Relaxed structures: Hf5Ti3N8

Shear strain was applied to Hf5Ti3N8 between [010] and [001]. The strain is the decrease of the right angle between them, in hundredths of a radian. Indices refer to the conventional cell of the ordered crystal (C2/m). On the cubic axes of the simpler crystal in which Ti and Hf aren't told apart, [001] is of the type <211> and [010] is of the type <110>. Only the atoms relaxed in the strained cells.

Hf5Ti3N8 (C2/m), +1.8% shear strain between [010] and [001], relaxed in PBEsol (VASP):
{"group": "P-1", "cell": {"a": 5.368, "b": 6.22, "c": 6.238, "alpha": 119.75, "beta": 91.03, "gamma": 106.4}, "sites": [["Hf", "1f", 0.5, 0, 0.5], ["Hf", "2i", 0.0006, 0.0001, 0.7538], ["Hf", "2i", 0.0047, 0.5037, 0.7514], ["N", "2i", 0.2533, 0.2539, 0.6274], ["N", "2i", 0.2542, 0.7495, 0.123], ["N", "2i", 0.2552, 0.7503, 0.6273], ["N", "2i", 0.2589, 0.2536, 0.1273], ["Ti", "1d", 0.5, 0, 0], ["Ti", "1e", 0.5, 0.5, 0], ["Ti", "1h", 0.5, 0.5, 0.5]]}

Hf5Ti3N8 (C2/m), +3.6% shear strain between [010] and [001], relaxed in PBEsol (VASP):
{"group": "P-1", "cell": {"a": 5.368, "b": 6.204, "c": 6.239, "alpha": 119.49, "beta": 92.06, "gamma": 105.91}, "sites": [["Hf", "1f", 0.5, 0, 0.5], ["Hf", "2i", 0.0013, 0.0002, 0.7539], ["Hf", "2i", 0.0047, 0.5037, 0.751], ["N", "2i", 0.2534, 0.2539, 0.6279], ["N", "2i", 0.2538, 0.7491, 0.123], ["N", "2i", 0.2557, 0.7507, 0.6277], ["N", "2i", 0.2589, 0.2537, 0.1279], ["Ti", "1d", 0.5, 0, 0], ["Ti", "1e", 0.5, 0.5, 0], ["Ti", "1h", 0.5, 0.5, 0.5]]}

Hf5Ti3N8 (C2/m), +5.4% shear strain between [010] and [001], relaxed in PBEsol (VASP):
{"group": "P-1", "cell": {"a": 5.369, "b": 6.188, "c": 6.24, "alpha": 119.23, "beta": 93.09, "gamma": 105.41}, "sites": [["Hf", "1f", 0.5, 0, 0.5], ["Hf", "2i", 0.002, 0.0003, 0.7539], ["Hf", "2i", 0.0047, 0.5037, 0.7506], ["N", "2i", 0.2533, 0.7488, 0.123], ["N", "2i", 0.2534, 0.254, 0.6284], ["N", "2i", 0.2562, 0.7511, 0.6281], ["N", "2i", 0.2588, 0.2537, 0.1285], ["Ti", "1d", 0.5, 0, 0], ["Ti", "1e", 0.5, 0.5, 0], ["Ti", "1h", 0.5, 0.5, 0.5]]}
